Relaxed structures: Ba2BiSbO6

In Ba2BiSbO6, a fraction x of the Bi atoms was replaced by As. Every composition used one cell of 20 atoms with 2 of these sites, and the atoms and the lattice relaxed.

Ba2AsSbO6 (P4/mmm), relaxed in PBEsol (VASP):
{"group": "P4/mmm", "cell": {"a": 4.108, "c": 8.275}, "sites": [["As", "1a", 0, 0, 0], ["Ba", "2h", 0.5, 0.5, 0.2343], ["O", "2e", 0, 0.5, 0.5], ["O", "2f", 0, 0.5, 0], ["O", "2g", 0, 0, 0.2568], ["Sb", "1b", 0, 0, 0.5]]}
